Relaxed structures: Ti2O

In Ti2O, one Ti atom in 18 was replaced by Al, As or Re. All runs used one cell of 27 atoms, in which the atoms and the lattice relaxed.

Ti2O (P-3m1), relaxed in r2SCAN+SOC:
{"group": "P-3m1", "cell": {"a": 2.952, "c": 4.813}, "sites": [["O", "1a", 0, 0, 0], ["Ti", "2d", "1/3", "2/3", 0.2686]]}

Ti2O (P-3m1), relaxed in HSE12s:
{"group": "P-3m1", "cell": {"a": 2.925, "c": 4.779}, "sites": [["O", "1a", 0, 0, 0], ["Ti", "2d", "1/3", "2/3", 0.2701]]}

Al substituting for Ti in Ti2O (P-3m1), 1 in 18, relaxed in r2SCAN:
{"group": "R3m", "cell": {"a": 8.812, "c": 14.503}, "sites": [["Al", "3a", 0, 0, 0.0106], ["O", "9b", 0.2163, 0.1081, 0.1121], ["O", "9b", 0.2215, 0.443, 0.1116], ["O", "9b", 0.2222, 0.4444, 0.444], ["Ti", "3a", 0, 0, 0.3567], ["Ti", "3a", 0, 0, 0.6871], ["Ti", "9b", 0.1101, 0.5551, 0.2006], ["Ti", "9b", 0.111, 0.5555, 0.5346], ["Ti", "9b", 0.111, 0.5555, 0.8692], ["Ti", "18c", 0.0033, 0.3364, 0.6882]]}

Al substituting for Ti in Ti2O (P-3m1), 1 in 18, relaxed in PBEsol:
{"group": "R3m", "cell": {"a": 8.818, "c": 14.25}, "sites": [["Al", "3a", 0, 0, 0.0078], ["O", "9b", 0.2161, 0.108, 0.1126], ["O", "9b", 0.2214, 0.4427, 0.1118], ["O", "9b", 0.2217, 0.1109, 0.7774], ["Ti", "3a", 0, 0, 0.3593], ["Ti", "3a", 0, 0, 0.6891], ["Ti", "9b", 0.1091, 0.5546, 0.532], ["Ti", "9b", 0.1101, 0.555, 0.1985], ["Ti", "9b", 0.1107, 0.5554, 0.8678], ["Ti", "18c", 0, 0.3302, 0.024]]}

Al substituting for Ti in Ti2O (P-3m1), 1 in 18, relaxed in r2SCAN+SOC:
{"group": "R3m", "cell": {"a": 8.813, "c": 14.502}, "sites": [["Al", "3a", 0, 0, 0.6773], ["O", "9b", 0.2163, 0.1081, 0.7787], ["O", "9b", 0.2215, 0.443, 0.7783], ["O", "9b", 0.2222, 0.4444, 0.1107], ["Ti", "3a", 0, 0, 0.0233], ["Ti", "3a", 0, 0, 0.3538], ["Ti", "9b", 0.1101, 0.555, 0.8673], ["Ti", "9b", 0.111, 0.5555, 0.2013], ["Ti", "9b", 0.1111, 0.5555, 0.5359], ["Ti", "18c", 0.0033, 0.3364, 0.3548]]}

Al substituting for Ti in Ti2O (P-3m1), 1 in 18, relaxed in HSE06:
{"group": "R3m", "cell": {"a": 8.763, "c": 14.446}, "sites": [["Al", "3a", 0, 0, 0.0101], ["O", "9b", 0.2178, 0.1089, 0.1123], ["O", "9b", 0.2215, 0.443, 0.1117], ["O", "9b", 0.2222, 0.1111, 0.7773], ["Ti", "3a", 0, 0, 0.3561], ["Ti", "3a", 0, 0, 0.6863], ["Ti", "9b", 0.1099, 0.555, 0.2013], ["Ti", "9b", 0.1109, 0.2217, 0.8685], ["Ti", "9b", 0.111, 0.222, 0.203], ["Ti", "18c", 0.0033, 0.3363, 0.6875]]}

Al substituting for Ti in Ti2O (P-3m1), 1 in 18, relaxed in HSE12s:
{"group": "R3m", "cell": {"a": 8.732, "c": 14.412}, "sites": [["Al", "3a", 0, 0, 0.6771], ["O", "9b", 0.2176, 0.1088, 0.7788], ["O", "9b", 0.2215, 0.4429, 0.7783], ["O", "9b", 0.2222, 0.1111, 0.444], ["Ti", "3a", 0, 0, 0.0228], ["Ti", "3a", 0, 0, 0.3532], ["Ti", "9b", 0.1101, 0.555, 0.8678], ["Ti", "9b", 0.1108, 0.2215, 0.5352], ["Ti", "9b", 0.111, 0.222, 0.8695], ["Ti", "18c", 0.0033, 0.3362, 0.3543]]}

As substituting for Ti in Ti2O (P-3m1), 1 in 18, relaxed in r2SCAN:
{"group": "R3m", "cell": {"a": 8.806, "c": 14.778}, "sites": [["As", "3a", 0, 0, 0.652], ["O", "9b", 0.2179, 0.4357, 0.456], ["O", "9b", 0.2208, 0.4416, 0.7791], ["O", "9b", 0.221, 0.4421, 0.1079], ["Ti", "3a", 0, 0, 0.0262], ["Ti", "3a", 0, 0, 0.3522], ["Ti", "9b", 0.1098, 0.2196, 0.8703], ["Ti", "9b", 0.111, 0.222, 0.5292], ["Ti", "9b", 0.111, 0.5555, 0.8671], ["Ti", "18c", 0.0078, 0.3388, 0.3568]]}

As substituting for Ti in Ti2O (P-3m1), 1 in 18, relaxed in PBEsol:
{"group": "R3m", "cell": {"a": 8.79, "c": 14.542}, "sites": [["As", "3a", 0, 0, 0.6504], ["O", "9b", 0.2205, 0.441, 0.4556], ["O", "9b", 0.2208, 0.4415, 0.7795], ["O", "9b", 0.2209, 0.4417, 0.1075], ["Ti", "3a", 0, 0, 0.0284], ["Ti", "3a", 0, 0, 0.3533], ["Ti", "9b", 0.1102, 0.2204, 0.8697], ["Ti", "9b", 0.111, 0.5555, 0.8656], ["Ti", "9b", 0.111, 0.222, 0.5265], ["Ti", "18c", 0.0086, 0.3396, 0.3591]]}

As substituting for Ti in Ti2O (P-3m1), 1 in 18, relaxed in r2SCAN+SOC:
{"group": "R3m", "cell": {"a": 8.807, "c": 14.775}, "sites": [["As", "3a", 0, 0, 0.9853], ["O", "9b", 0.2179, 0.4358, 0.7894], ["O", "9b", 0.2208, 0.4416, 0.1125], ["O", "9b", 0.221, 0.4421, 0.4412], ["Ti", "3a", 0, 0, 0.3595], ["Ti", "3a", 0, 0, 0.6855], ["Ti", "9b", 0.1098, 0.2196, 0.2037], ["Ti", "9b", 0.111, 0.222, 0.8625], ["Ti", "9b", 0.1111, 0.5555, 0.2004], ["Ti", "18c", 0.0078, 0.3388, 0.6901]]}

As substituting for Ti in Ti2O (P-3m1), 1 in 18, relaxed in HSE06:
{"group": "R3m", "cell": {"a": 8.775, "c": 14.672}, "sites": [["As", "3a", 0, 0, 0.6594], ["O", "9b", 0.2129, 0.4259, 0.4558], ["O", "9b", 0.2209, 0.4417, 0.7786], ["O", "9b", 0.2213, 0.4425, 0.1085], ["Ti", "3a", 0, 0, 0.0252], ["Ti", "3a", 0, 0, 0.3515], ["Ti", "9b", 0.109, 0.2181, 0.8687], ["Ti", "9b", 0.1092, 0.2183, 0.532], ["Ti", "9b", 0.1107, 0.2214, 0.2011], ["Ti", "18c", 0.0075, 0.3391, 0.3551]]}

As substituting for Ti in Ti2O (P-3m1), 1 in 18, relaxed in HSE12s:
{"group": "R3m", "cell": {"a": 8.745, "c": 14.637}, "sites": [["As", "3a", 0, 0, 0.9928], ["O", "9b", 0.2125, 0.4251, 0.789], ["O", "9b", 0.2209, 0.4419, 0.1118], ["O", "9b", 0.2213, 0.4427, 0.442], ["Ti", "3a", 0, 0, 0.3585], ["Ti", "3a", 0, 0, 0.6851], ["Ti", "9b", 0.1091, 0.2182, 0.2017], ["Ti", "9b", 0.1092, 0.2184, 0.8655], ["Ti", "9b", 0.1106, 0.2213, 0.5343], ["Ti", "18c", 0.0074, 0.3389, 0.6885]]}

Re substituting for Ti in Ti2O (P-3m1), 1 in 18, relaxed in r2SCAN:
{"group": "R3m", "cell": {"a": 8.809, "c": 14.785}, "sites": [["O", "9b", 0.2197, 0.4393, 0.7872], ["O", "9b", 0.2212, 0.4425, 0.113], ["O", "9b", 0.2215, 0.443, 0.4416], ["Re", "3a", 0, 0, 0.9794], ["Ti", "3a", 0, 0, 0.3587], ["Ti", "3a", 0, 0, 0.6862], ["Ti", "9b", 0.1087, 0.5543, 0.2022], ["Ti", "9b", 0.1094, 0.2188, 0.2039], ["Ti", "9b", 0.1102, 0.2204, 0.8639], ["Ti", "18c", 0.0008, 0.328, 0.0233]]}

Re substituting for Ti in Ti2O (P-3m1), 1 in 18, relaxed in PBEsol:
{"group": "R3m", "cell": {"a": 8.811, "c": 14.478}, "sites": [["O", "9b", 0.22, 0.44, 0.7862], ["O", "9b", 0.2207, 0.4414, 0.1131], ["O", "9b", 0.2214, 0.4427, 0.4417], ["Re", "3a", 0, 0, 0.9835], ["Ti", "3a", 0, 0, 0.3618], ["Ti", "3a", 0, 0, 0.688], ["Ti", "9b", 0.1088, 0.2177, 0.8624], ["Ti", "9b", 0.1095, 0.2189, 0.2021], ["Ti", "9b", 0.1096, 0.5548, 0.1994], ["Ti", "18c", 0.0009, 0.3283, 0.0253]]}

Re substituting for Ti in Ti2O (P-3m1), 1 in 18, relaxed in r2SCAN+SOC:
{"group": "R3m", "cell": {"a": 8.808, "c": 14.786}, "sites": [["O", "9b", 0.2197, 0.4393, 0.7872], ["O", "9b", 0.2213, 0.4425, 0.113], ["O", "9b", 0.2215, 0.443, 0.4416], ["Re", "3a", 0, 0, 0.9795], ["Ti", "3a", 0, 0, 0.3588], ["Ti", "3a", 0, 0, 0.6862], ["Ti", "9b", 0.1086, 0.5543, 0.2022], ["Ti", "9b", 0.1094, 0.2188, 0.204], ["Ti", "9b", 0.1103, 0.2205, 0.8638], ["Ti", "18c", 0.0009, 0.3279, 0.0233]]}

Re substituting for Ti in Ti2O (P-3m1), 1 in 18, relaxed in HSE06:
{"group": "R3m", "cell": {"a": 8.76, "c": 14.737}, "sites": [["O", "9b", 0.2196, 0.4392, 0.4542], ["O", "9b", 0.2214, 0.4429, 0.7796], ["O", "9b", 0.2217, 0.4434, 0.1083], ["Re", "3a", 0, 0, 0.6453], ["Ti", "3a", 0, 0, 0.0246], ["Ti", "3a", 0, 0, 0.352], ["Ti", "9b", 0.1083, 0.5542, 0.8699], ["Ti", "9b", 0.1094, 0.2189, 0.8712], ["Ti", "9b", 0.1107, 0.2215, 0.531], ["Ti", "18c", 0.0011, 0.3282, 0.6892]]}

Re substituting for Ti in Ti2O (P-3m1), 1 in 18, relaxed in HSE12s:
{"group": "R3m", "cell": {"a": 8.734, "c": 14.698}, "sites": [["O", "9b", 0.2191, 0.4381, 0.4544], ["O", "9b", 0.2214, 0.4429, 0.7793], ["O", "9b", 0.2218, 0.4437, 0.1086], ["Re", "3a", 0, 0, 0.6457], ["Ti", "3a", 0, 0, 0.0243], ["Ti", "3a", 0, 0, 0.3522], ["Ti", "9b", 0.1086, 0.5543, 0.8697], ["Ti", "9b", 0.1095, 0.2191, 0.8708], ["Ti", "9b", 0.1108, 0.2216, 0.5314], ["Ti", "18c", 0.001, 0.3285, 0.6892]]}
